Relaxed structures from a DFT study of Zr on B's site in BN (F-43m)

They can include metastable forms and reference structures, such as a clean host or a free molecule. Learned potentials proposed many of the starting structures, and made any amorphous part.

A periodic cell (B63N64Zr, charge +1), relaxed in r2SCAN:
128
Lattice="-7.2194 0 7.2194 0 7.2194 7.2194 -7.2194 7.2194 0" pbc="T T T"
Zr -7.217 7.222 0.034
B -3.616 1.808 1.808
B -5.412 3.603 1.808
B -1.809 3.614 1.808
B -3.604 5.41 1.808
N -2.707 2.706 2.704
N -4.513 4.512 2.704
N -6.323 6.321 2.702
N -8.117 8.116 2.702
B -5.411 1.808 3.602
B -1.81 1.809 3.615
B -3.61 3.609 3.609
B 0 3.61 3.611
B -9.032 5.407 3.627
B -5.411 5.409 3.614
B -1.809 5.41 3.603
B -7.22 7.218 3.619
B -3.608 7.219 3.611
B -5.408 9.03 3.627
N -4.512 2.707 4.509
N -6.316 4.512 4.509
N -2.708 4.511 4.509
N -8.123 6.315 4.512
N -4.513 6.314 4.509
N -9.926 8.123 4.509
N -6.317 8.121 4.511
N -8.124 9.925 4.509
B -3.604 1.808 5.41
B -9.029 3.623 5.41
B -5.41 3.615 5.409
B -1.81 3.603 5.41
B -10.815 5.409 5.409
B -7.218 5.415 5.416
B -3.616 5.409 5.41
B -9.023 7.221 5.416
B -5.417 7.216 5.416
B -7.222 9.022 5.416
B -3.624 9.028 5.409
B -5.411 10.814 5.409
N -6.319 2.707 6.317
N -8.122 4.513 6.314
N -4.513 4.511 6.312
N -9.926 6.316 6.314
N -6.318 6.316 6.315
N -2.709 6.317 6.318
N -11.731 8.119 6.317
N -8.122 8.12 6.315
N -4.514 8.121 6.314
N -9.927 9.925 6.312
N -6.317 9.924 6.314
N -8.121 11.73 6.318
B -7.218 3.618 7.218
B -3.61 3.609 7.219
B -9.023 5.415 7.221
B -5.416 5.415 7.217
B -10.82 7.22 7.218
B -7.22 7.218 7.219
B -3.62 7.217 7.218
B -9.023 9.022 7.217
B -5.417 9.021 7.221
B -12.569 9.089 7.24
B -7.222 10.819 7.218
B -3.61 10.828 7.219
B -9.09 12.567 7.242
N -8.117 2.706 8.116
N -9.927 4.511 8.12
N -6.316 4.513 8.12
N -11.732 6.321 8.117
N -8.122 6.316 8.119
N -4.514 6.315 8.121
N -9.925 8.122 8.12
N -6.318 8.12 8.119
N -2.708 8.116 8.116
N -8.124 9.924 8.12
N -4.513 9.926 8.12
N -11.696 9.962 8.123
N -9.964 11.694 8.124
N -6.323 11.732 8.115
N -13.328 8.329 8.317
N -8.332 13.326 8.32
B -5.408 3.625 9.031
B -7.222 5.415 9.022
B -3.627 5.406 9.031
B -9.023 7.216 9.022
B -5.417 7.22 9.022
B -10.813 9.03 9.03
B -7.218 9.022 9.022
B -9.032 10.81 9.031
B -12.567 7.246 9.087
B -14.412 9.09 9.088
B -7.247 12.564 9.089
B -9.093 14.411 9.089
N -8.124 4.511 9.923
N -9.927 6.314 9.924
N -6.317 6.315 9.922
N -8.123 8.122 9.922
N -4.512 8.123 9.923
N -9.928 9.925 9.927
N -6.316 9.926 9.923
N -11.733 11.731 9.927
N -11.696 8.124 9.961
N -13.534 9.961 9.961
N -8.126 11.693 9.961
N -9.964 13.532 9.961
B -5.41 5.409 10.815
B -7.22 7.218 10.818
B -3.612 7.218 10.831
B -9.03 9.028 10.815
B -10.83 10.828 10.83
B -7.22 10.826 10.831
N -8.121 6.318 11.725
N -9.959 8.122 11.698
N -6.318 8.12 11.725
N -11.731 9.926 11.731
N -8.124 9.956 11.698
N -13.535 11.699 11.698
N -9.928 11.73 11.731
N -11.7 13.533 11.698
B -9.083 7.239 12.573
B -7.241 9.08 12.572
B -14.418 12.576 12.572
B -12.576 14.417 12.572
N -8.307 8.304 13.339
N -13.353 13.353 13.34
N -9.958 9.956 13.533
N -11.701 11.7 13.533
B -9.084 9.082 14.412
B -12.575 12.574 14.412

A periodic cell (B63N64Zr, charge -1), relaxed in r2SCAN:
128
Lattice="-7.2194 0 7.2194 0 7.2194 7.2194 -7.2194 7.2194 0" pbc="T T T"
B -1.808 3.594 1.808
B -3.61 5.408 1.804
B -7.185 9.069 1.904
N -2.709 2.693 2.705
N -4.513 4.504 2.704
N -6.314 6.321 2.706
N -8.114 8.114 2.731
B -3.611 3.599 3.609
B -5.416 5.408 3.609
B -1.806 5.407 3.608
B -7.221 7.214 3.619
B -3.609 7.217 3.611
B -9.025 9.011 3.623
B -5.402 9.033 3.633
B -7.215 10.835 3.624
N -4.512 2.693 4.51
N -6.315 4.504 4.51
N -2.71 4.503 4.509
N -8.121 6.309 4.516
N -4.514 6.306 4.51
N -9.926 8.115 4.512
N -6.312 8.118 4.517
N -8.124 9.922 4.513
B -5.412 3.595 5.412
B -7.219 5.406 5.414
B -3.612 5.407 5.414
B -9.025 7.215 5.415
B -5.415 7.212 5.414
B -10.818 9.011 5.414
B -7.22 9.021 5.415
B -3.632 9.032 5.403
B -9.024 10.818 5.417
B -7.194 12.585 5.403
N -6.324 2.682 6.322
N -8.123 4.501 6.314
N -4.514 4.503 6.312
N -9.922 6.309 6.318
N -6.318 6.309 6.316
N -2.712 6.316 6.31
N -11.709 8.114 6.322
N -8.12 8.116 6.317
N -4.519 8.118 6.31
N -9.924 9.922 6.313
N -6.316 9.921 6.313
N -8.124 11.71 6.312
Zr -7.213 0.278 7.229
B -7.22 3.592 7.221
B -9.025 5.405 7.221
B -5.414 5.405 7.219
B -10.821 7.214 7.22
B -7.22 7.213 7.22
B -3.619 7.211 7.218
B -9.024 9.022 7.22
B -5.416 9.021 7.219
B -1.898 9.064 7.181
B -10.816 10.836 7.225
B -7.219 10.823 7.218
B -3.624 10.835 7.214
B -9.035 12.588 7.245
B -5.407 12.588 7.192
B -12.536 9.071 7.256
N -8.115 2.68 8.114
N -9.927 4.502 8.122
N -6.316 4.501 8.121
N -11.73 6.319 8.124
N -8.122 6.308 8.119
N -4.518 6.308 8.118
N -9.921 8.119 8.125
N -6.32 8.116 8.118
N -2.733 8.114 8.11
N -8.124 9.921 8.121
N -4.517 9.921 8.12
N -11.674 9.974 8.127
N -9.953 11.709 8.118
N -6.317 11.711 8.12
N -8.26 13.329 8.252
N -13.251 8.373 8.4
B -7.222 5.404 9.025
B -9.026 7.212 9.024
B -5.415 7.214 9.025
B -10.807 9.034 9.037
B -7.22 9.021 9.023
B -3.622 9.01 9.023
B -12.619 10.844 9.039
B -9.025 10.83 9.025
B -5.42 10.819 9.022
B -10.831 12.633 9.029
B -7.246 12.589 9.033
B -9.015 14.4 9.013
B -12.56 7.249 9.097
N -8.126 4.502 9.923
N -9.927 6.306 9.923
N -6.32 6.308 9.92
N -8.127 8.119 9.918
N -4.514 8.115 9.923
N -9.924 9.934 9.923
N -6.317 9.922 9.922
N -11.729 11.739 9.929
N -9.948 13.541 9.945
N -11.678 8.122 9.978
N -13.531 9.972 9.981
N -8.12 11.709 9.95
B -7.222 7.211 10.82
B -9.036 9.032 10.808
B -5.416 9.011 10.818
B -10.83 10.837 10.83
B -7.226 10.836 10.817
B -12.63 12.633 10.829
B -9.028 12.634 10.83
B -10.829 14.427 10.829
N -8.128 6.315 11.725
N -9.976 8.122 11.68
N -6.327 8.114 11.707
N -11.733 9.934 11.733
N -8.129 9.972 11.676
N -13.539 11.708 11.703
N -9.93 11.738 11.727
N -11.712 13.54 11.71
B -7.26 9.066 12.54
B -9.094 7.243 12.563
B -12.634 10.83 12.634
B -9.038 10.844 12.621
B -10.83 12.633 12.631
B -12.645 14.397 12.643
N -8.394 8.357 13.257
N -13.406 13.329 13.397
N -9.98 9.97 13.53
N -11.706 11.709 13.537

A periodic cell (B63N64Zr, charge -1, atomic moments summing to 1.3 μB), relaxed in r2SCAN:
128
Lattice="-7.2194 0 7.2194 0 7.2194 7.2194 -7.2194 7.2194 0" pbc="T T T"
B -1.809 3.603 1.808
B -3.615 5.41 1.808
B -5.376 7.248 1.878
B -7.19 9.062 1.878
N -2.712 2.701 2.71
N -4.518 4.507 2.71
N -6.318 6.32 2.719
N -8.118 8.12 2.718
B -3.614 3.605 3.614
B -5.421 5.414 3.617
B -1.808 5.41 3.615
B -7.221 7.217 3.614
B -3.611 7.22 3.612
B -9.024 9.017 3.617
B -7.217 10.828 3.612
N -4.52 2.698 4.518
N -6.32 4.508 4.515
N -2.713 4.506 4.515
N -8.124 6.314 4.514
N -4.517 6.312 4.513
N -9.929 8.118 4.515
N -6.316 8.122 4.514
N -8.126 9.921 4.513
B -5.418 3.606 5.418
B -7.223 5.412 5.417
B -3.619 5.412 5.419
B -9.027 7.216 5.417
B -5.416 7.218 5.415
B -1.879 7.247 5.376
B -10.832 9.019 5.418
B -7.22 9.022 5.415
B -3.624 9.032 5.407
B -9.025 10.82 5.42
B -5.407 10.815 5.407
B -7.191 12.56 5.377
N -6.333 2.699 6.331
N -8.126 4.511 6.318
N -4.518 4.509 6.317
N -9.927 6.313 6.319
N -6.319 6.315 6.318
N -2.723 6.316 6.315
N -11.739 8.105 6.332
N -8.123 8.118 6.318
N -4.516 8.122 6.314
N -9.929 9.92 6.316
N -6.317 9.923 6.314
N -8.121 11.715 6.315
Zr -7.072 0.152 7.086
B -7.229 3.605 7.229
B -9.028 5.41 7.224
B -5.416 5.411 7.223
B -10.832 7.21 7.229
B -7.222 7.216 7.222
B -3.615 7.216 7.22
B -9.027 9.022 7.223
B -5.416 9.023 7.219
B -1.88 9.06 7.188
B -10.817 10.84 7.227
B -7.221 10.824 7.221
B -3.611 10.828 7.217
B -9.034 12.623 7.244
B -5.379 12.559 7.189
B -12.573 9.083 7.294
N -8.123 2.698 8.121
N -9.93 4.508 8.127
N -6.321 4.511 8.124
N -11.74 6.315 8.121
N -8.125 6.313 8.122
N -4.517 6.314 8.121
N -9.927 8.118 8.125
N -6.32 8.118 8.121
N -2.723 8.12 8.117
N -8.124 9.921 8.121
N -4.517 9.921 8.123
N -11.682 9.975 8.128
N -9.945 11.713 8.117
N -6.318 11.715 8.118
N -8.266 13.389 8.26
N -13.302 8.355 8.403
B -7.225 5.41 9.027
B -9.029 7.214 9.028
B -5.417 7.215 9.026
B -10.814 9.031 9.037
B -7.223 9.021 9.025
B -3.618 9.017 9.024
B -12.626 10.844 9.038
B -9.025 10.83 9.024
B -5.422 10.821 9.025
B -10.828 12.632 9.024
B -7.246 12.624 9.032
B -9.033 14.411 9.032
N -8.129 4.508 9.926
N -9.929 6.308 9.927
N -6.321 6.312 9.924
N -8.127 8.118 9.925
N -4.518 8.119 9.927
N -9.924 9.931 9.922
N -6.319 9.92 9.927
N -11.726 11.735 9.922
N -8.12 11.713 9.943
N -9.945 13.539 9.942
N -11.685 8.122 9.972
N -13.536 9.973 9.971
B -7.229 7.209 10.833
B -12.626 9.032 10.843
B -9.037 9.031 10.814
B -5.419 9.018 10.833
B -10.826 10.832 10.826
B -7.226 10.84 10.818
B -12.628 12.62 10.814
B -9.024 12.634 10.826
B -10.818 14.431 10.819
N -8.125 6.314 11.737
N -9.972 8.122 11.684
N -6.334 8.105 11.736
N -11.729 9.928 11.727
N -8.131 9.973 11.682
N -13.536 11.687 11.685
N -9.924 11.734 11.724
N -11.685 13.526 11.683
B -7.297 9.079 12.576
B -9.038 10.844 12.628
B -10.813 12.62 12.629
B -12.58 14.362 12.578
N -8.407 8.348 13.305
N -13.312 13.253 13.309
N -9.972 9.973 13.535
N -11.686 11.686 13.535

A periodic cell (B63N64Zr, charge -3), relaxed in r2SCAN:
128
Lattice="-7.2194 0 7.2194 0 7.2194 7.2194 -7.2194 7.2194 0" pbc="T T T"
B -1.804 3.607 1.814
B -3.613 5.415 1.812
B -5.384 7.238 1.872
B -7.199 9.06 1.874
N -2.711 2.703 2.714
N -4.517 4.508 2.714
N -6.313 6.324 2.732
N -8.114 8.125 2.728
B -5.413 1.804 3.613
B -3.617 3.603 3.617
B -9.016 5.422 3.607
B -5.419 5.42 3.625
B -1.805 5.415 3.618
B -7.219 7.217 3.622
B -3.606 7.222 3.618
B -9.016 9.021 3.624
B -7.216 10.832 3.617
N -4.521 2.697 4.522
N -6.318 4.507 4.52
N -2.713 4.505 4.519
N -8.121 6.316 4.518
N -4.513 6.315 4.516
N -9.929 8.12 4.519
N -6.311 8.128 4.517
N -8.123 9.925 4.517
B -9.034 3.626 5.414
B -5.413 3.603 5.425
B -10.811 5.404 5.414
B -7.221 5.415 5.418
B -3.622 5.418 5.424
B -9.024 7.217 5.418
B -5.411 7.221 5.416
B -1.868 7.237 5.393
B -10.834 9.026 5.423
B -7.218 9.027 5.417
B -9.02 10.817 5.426
B -7.201 12.57 5.389
N -6.333 2.701 6.341
N -8.121 4.516 6.322
N -4.515 4.511 6.32
N -9.922 6.316 6.322
N -6.316 6.319 6.321
N -2.729 6.317 6.317
N -11.736 8.104 6.34
N -8.12 8.122 6.322
N -4.513 8.126 6.316
N -9.928 9.923 6.321
N -6.312 9.925 6.316
N -8.12 11.711 6.317
Zr -7.011 0.185 7.07
B -10.826 3.611 7.218
B -7.232 3.611 7.238
B -9.025 5.414 7.229
B -5.407 5.415 7.228
B -10.828 7.206 7.238
B -7.22 7.218 7.225
B -3.615 7.219 7.224
B -9.023 9.03 7.228
B -5.41 9.029 7.223
B -1.864 9.049 7.203
B -10.814 10.844 7.234
B -7.219 10.823 7.224
B -9.015 12.644 7.24
B -5.393 12.575 7.205
B -12.55 9.108 7.303
N -8.122 2.708 8.129
N -9.928 4.51 8.131
N -6.317 4.515 8.13
N -11.732 6.316 8.129
N -8.123 6.316 8.125
N -4.516 6.318 8.124
N -9.924 8.121 8.129
N -6.318 8.12 8.123
N -2.727 8.123 8.122
N -8.12 9.921 8.124
N -4.514 9.924 8.126
N -11.672 9.985 8.139
N -9.936 11.721 8.119
N -6.316 11.709 8.121
N -8.251 13.41 8.239
N -13.287 8.377 8.416
B -7.225 5.411 9.032
B -3.603 5.421 9.024
B -9.028 7.214 9.032
B -5.412 7.217 9.031
B -10.811 9.039 9.047
B -7.222 9.027 9.031
B -3.619 9.018 9.028
B -12.616 10.847 9.047
B -9.015 10.835 9.025
B -5.422 10.819 9.028
B -7.234 12.653 9.012
B -9.011 14.421 9.017
N -8.128 4.512 9.931
N -9.928 6.311 9.93
N -6.319 6.314 9.924
N -8.124 8.12 9.926
N -4.514 8.121 9.931
N -9.915 9.939 9.927
N -6.317 9.923 9.932
N -11.719 11.743 9.926
N -8.113 11.722 9.94
N -9.935 13.545 9.939
N -11.679 8.125 9.977
N -13.533 9.98 9.977
B -7.232 7.206 10.832
B -12.617 9.041 10.845
B -9.03 9.035 10.818
B -10.824 10.833 10.832
B -7.229 10.842 10.821
B -12.623 12.626 10.818
B -10.814 14.428 10.82
N -8.128 6.311 11.732
N -9.963 8.125 11.689
N -6.335 8.101 11.735
N -11.724 9.934 11.734
N -8.129 9.973 11.69
N -13.535 11.694 11.686
N -9.919 11.738 11.726
N -11.682 13.527 11.687
B -10.836 9.036 12.633
B -7.309 9.071 12.59
B -12.622 10.823 12.633
B -12.582 14.351 12.581
N -8.412 8.338 13.322
N -13.316 13.245 13.313
N -9.964 9.976 13.542
N -11.681 11.693 13.542

A periodic cell (B63N64Zr, charge -2, atomic moments summing to 0.8 μB), relaxed in r2SCAN:
128
Lattice="-7.2194 0 7.2194 0 7.2194 7.2194 -7.2194 7.2194 0" pbc="T T T"
B -1.807 3.604 1.805
B -3.615 5.41 1.806
B -5.376 7.248 1.875
B -7.195 9.054 1.874
N -2.712 2.699 2.708
N -4.518 4.506 2.709
N -6.318 6.322 2.72
N -8.116 8.118 2.723
B -3.615 3.603 3.615
B -9.023 5.416 3.607
B -5.422 5.414 3.618
B -1.808 5.41 3.618
B -7.222 7.218 3.619
B -3.611 7.222 3.614
B -9.022 9.014 3.62
B -7.217 10.829 3.615
N -4.521 2.695 4.517
N -6.32 4.506 4.515
N -2.715 4.503 4.514
N -8.124 6.313 4.515
N -4.517 6.311 4.513
N -9.931 8.117 4.515
N -6.315 8.123 4.515
N -8.127 9.921 4.513
B -5.418 3.601 5.416
B -7.224 5.41 5.413
B -3.621 5.411 5.417
B -9.027 7.216 5.414
B -5.415 7.219 5.413
B -1.877 7.248 5.376
B -10.832 9.016 5.416
B -7.221 9.022 5.413
B -9.025 10.818 5.418
B -7.193 12.561 5.383
N -6.335 2.693 6.335
N -8.126 4.511 6.318
N -4.518 4.506 6.315
N -9.925 6.312 6.319
N -6.319 6.314 6.317
N -2.725 6.316 6.313
N -11.735 8.103 6.336
N -8.123 8.118 6.318
N -4.516 8.123 6.312
N -9.929 9.92 6.316
N -6.315 9.922 6.313
N -8.123 11.71 6.314
Zr -7.057 0.191 7.091
B -7.231 3.606 7.234
B -9.028 5.409 7.226
B -5.414 5.409 7.226
B -10.829 7.208 7.232
B -7.222 7.216 7.223
B -3.618 7.217 7.223
B -9.027 9.022 7.226
B -5.415 9.023 7.222
B -1.875 9.048 7.196
B -10.817 10.841 7.231
B -7.22 10.821 7.222
B -9.028 12.621 7.245
B -5.392 12.564 7.196
B -12.559 9.085 7.305
N -8.122 2.7 8.121
N -9.931 4.508 8.126
N -6.32 4.509 8.125
N -11.738 6.315 8.123
N -8.125 6.312 8.121
N -4.518 6.312 8.121
N -9.926 8.118 8.126
N -6.321 8.117 8.12
N -2.729 8.117 8.114
N -8.125 9.92 8.122
N -4.517 9.921 8.122
N -11.677 9.979 8.131
N -9.945 11.714 8.115
N -6.319 11.71 8.117
N -8.253 13.387 8.236
N -13.29 8.364 8.409
B -7.226 5.407 9.025
B -3.607 5.414 9.022
B -9.029 7.213 9.025
B -5.416 7.215 9.024
B -10.811 9.033 9.038
B -7.223 9.021 9.023
B -3.62 9.011 9.02
B -12.623 10.846 9.039
B -9.024 10.834 9.02
B -5.424 10.819 9.021
B -7.245 12.627 9.017
B -9.013 14.416 9.008
N -8.129 4.509 9.927
N -9.929 6.309 9.926
N -6.321 6.31 9.923
N -8.128 8.118 9.923
N -4.518 8.117 9.927
N -9.922 9.935 9.922
N -6.32 9.92 9.927
N -11.724 11.737 9.923
N -8.119 11.716 9.941
N -9.94 13.541 9.938
N -11.682 8.122 9.974
N -13.537 9.975 9.975
B -7.231 7.207 10.831
B -12.625 9.035 10.846
B -9.038 9.031 10.814
B -5.42 9.015 10.834
B -10.828 10.835 10.831
B -7.229 10.842 10.819
B -12.628 12.621 10.819
B -10.818 14.428 10.821
N -8.128 6.312 11.734
N -9.971 8.122 11.682
N -6.338 8.101 11.73
N -11.731 9.93 11.729
N -8.134 9.974 11.68
N -13.538 11.691 11.684
N -9.925 11.736 11.723
N -11.691 13.527 11.688
B -10.843 9.033 12.625
B -7.306 9.072 12.565
B -12.627 10.821 12.626
B -9.04 10.846 12.626
B -10.816 12.62 12.628
B -12.595 14.356 12.587
N -8.412 8.345 13.304
N -13.332 13.252 13.326
N -9.972 9.975 13.537
N -11.686 11.691 13.537
B -10.83 10.83 14.436

A periodic cell (B63N64Zr, atomic moments summing to 0.7 μB), relaxed in r2SCAN:
128
Lattice="-7.2194 0 7.2194 0 7.2194 7.2194 -7.2194 7.2194 0" pbc="T T T"
B -1.808 3.603 1.807
B -3.608 5.408 1.806
N -2.707 2.699 2.704
N -4.513 4.506 2.704
N -6.317 6.319 2.705
N -8.112 8.112 2.71
B -3.611 3.603 3.609
B -5.413 5.408 3.611
B -1.807 5.408 3.606
B -7.216 7.214 3.616
B -3.609 7.218 3.611
B -9.025 9.019 3.614
B -5.403 9.031 3.631
B -7.216 10.834 3.619
N -4.514 2.699 4.511
N -6.315 4.507 4.511
N -2.708 4.505 4.509
N -8.122 6.312 4.512
N -4.514 6.31 4.51
N -9.925 8.118 4.511
N -6.314 8.12 4.513
N -8.123 9.922 4.511
B -5.412 3.603 5.412
B -7.218 5.411 5.415
B -3.613 5.407 5.412
B -9.023 7.217 5.416
B -5.415 7.214 5.415
B -10.825 9.019 5.414
B -7.22 9.021 5.416
B -3.629 9.03 5.404
B -9.024 10.821 5.415
B -5.412 10.823 5.412
N -6.325 2.691 6.324
N -8.123 4.508 6.314
N -4.514 4.507 6.312
N -9.925 6.312 6.315
N -6.318 6.312 6.315
N -2.71 6.316 6.312
N -11.726 8.114 6.324
N -8.121 8.118 6.316
N -4.516 8.12 6.311
N -9.925 9.922 6.314
N -6.316 9.922 6.313
N -8.121 11.719 6.316
Zr -7.225 0.166 7.247
B -7.218 3.606 7.219
B -9.024 5.411 7.221
B -5.415 5.41 7.217
B -10.823 7.215 7.222
B -7.22 7.215 7.219
B -3.616 7.212 7.215
B -9.023 9.021 7.219
B -5.417 9.021 7.219
B -10.821 10.834 7.223
B -7.221 10.822 7.219
B -3.619 10.834 7.216
B -9.055 12.583 7.246
B -12.554 9.08 7.261
N -8.112 2.69 8.111
N -9.926 4.506 8.121
N -6.316 4.508 8.121
N -11.73 6.319 8.121
N -8.122 6.312 8.119
N -4.515 6.312 8.119
N -9.924 8.12 8.123
N -6.319 8.118 8.118
N -2.714 8.112 8.109
N -8.124 9.922 8.121
N -4.514 9.922 8.119
N -11.683 9.971 8.126
N -9.957 11.702 8.12
N -6.321 11.72 8.117
N -8.299 13.334 8.29
N -13.274 8.348 8.375
B -7.221 5.411 9.024
B -9.025 7.214 9.024
B -5.416 7.216 9.022
B -10.809 9.032 9.036
B -7.22 9.021 9.022
B -3.615 9.018 9.024
B -12.623 10.846 9.036
B -9.028 10.822 9.028
B -5.417 10.822 9.022
B -10.838 12.627 9.029
B -12.559 7.247 9.096
B -14.394 9.082 9.106
B -7.25 12.583 9.052
B -9.063 14.39 9.059
N -8.124 4.506 9.923
N -9.927 6.309 9.923
N -6.318 6.312 9.922
N -8.126 8.12 9.921
N -4.514 8.119 9.923
N -9.925 9.931 9.925
N -6.317 9.922 9.922
N -11.73 11.734 9.928
N -11.683 8.122 9.973
N -13.531 9.971 9.974
N -8.121 11.702 9.954
N -9.959 13.533 9.957
B -7.223 7.213 10.822
B -9.035 9.03 10.811
B -5.416 9.018 10.824
B -10.829 10.832 10.83
B -7.224 10.833 10.822
B -12.631 12.629 10.822
B -9.029 12.628 10.838
B -10.831 14.432 10.83
N -8.125 6.316 11.724
N -9.972 8.122 11.684
N -6.326 8.114 11.722
N -11.733 9.931 11.732
N -8.127 9.968 11.684
N -13.537 11.705 11.703
N -9.928 11.733 11.729
N -11.703 13.533 11.701
B -9.093 7.243 12.563
B -7.263 9.074 12.556
B -9.034 10.844 12.624
B -14.413 12.587 12.606
B -10.822 12.629 12.63
B -12.603 14.394 12.599
N -8.367 8.332 13.282
N -13.375 13.347 13.366
N -9.973 9.967 13.53
N -11.705 11.705 13.535
B -9.103 9.076 14.392
B -12.609 12.587 14.409
